Relaxed structures: Pt2Hg2O7

A uniaxial stress strained Pt2Hg2O7 along [001]. Positive strain is tensile. The atoms and the rest of the lattice relaxed, so that the only stress is the imposed one.

Pt2Hg2O7 (Fd-3m), relaxed in PBE (VASP):
{"group": "Fd-3m", "origin": 2, "cell": {"a": 10.333}, "sites": [["Hg", "16d", 0, 0, 0.5], ["O", "8b", 0.125, 0.125, 0.625], ["O", "48f", 0.0776, 0.375, 0.375], ["Pt", "16c", 0, 0, 0]]}

Pt2Hg2O7 (Fd-3m), -1% uniaxial strain along [001], relaxed in PBE (VASP):
{"group": "I4_1/amd", "origin": 2, "cell": {"a": 7.33, "c": 10.23}, "sites": [["Hg", "8c", 0, 0, 0], ["O", "4a", 0, 0.25, 0.875], ["O", "8e", 0, 0.25, 0.172], ["O", "16g", 0.2027, 0.0473, 0.375], ["Pt", "8d", 0, 0, 0.5]]}

Pt2Hg2O7 (Fd-3m), +1% uniaxial strain along [001], relaxed in PBE (VASP):
{"group": "I4_1/amd", "origin": 2, "cell": {"a": 7.283, "c": 10.436}, "sites": [["Hg", "8c", 0, 0, 0], ["O", "4a", 0, 0.25, 0.875], ["O", "8e", 0, 0.25, 0.1728], ["O", "16g", 0.2026, 0.0474, 0.375], ["Pt", "8d", 0, 0, 0.5]]}

Pt2Hg2O7 (Fd-3m), +2% uniaxial strain along [001], relaxed in PBE (VASP):
{"group": "I4_1/amd", "origin": 2, "cell": {"a": 7.261, "c": 10.54}, "sites": [["Hg", "8c", 0, 0, 0], ["O", "4a", 0, 0.25, 0.875], ["O", "8e", 0, 0.25, 0.1734], ["O", "16g", 0.2026, 0.0474, 0.375], ["Pt", "8d", 0, 0, 0.5]]}

Pt2Hg2O7 (Fd-3m), +2% uniaxial strain along [001], other dimensions held, relaxed in PBE (VASP):
{"group": "I4_1/amd", "origin": 2, "cell": {"a": 7.306, "c": 10.54}, "sites": [["Hg", "8c", 0, 0, 0], ["O", "4a", 0, 0.25, 0.875], ["O", "8e", 0, 0.25, 0.1739], ["O", "16g", 0.202, 0.048, 0.375], ["Pt", "8d", 0, 0, 0.5]]}
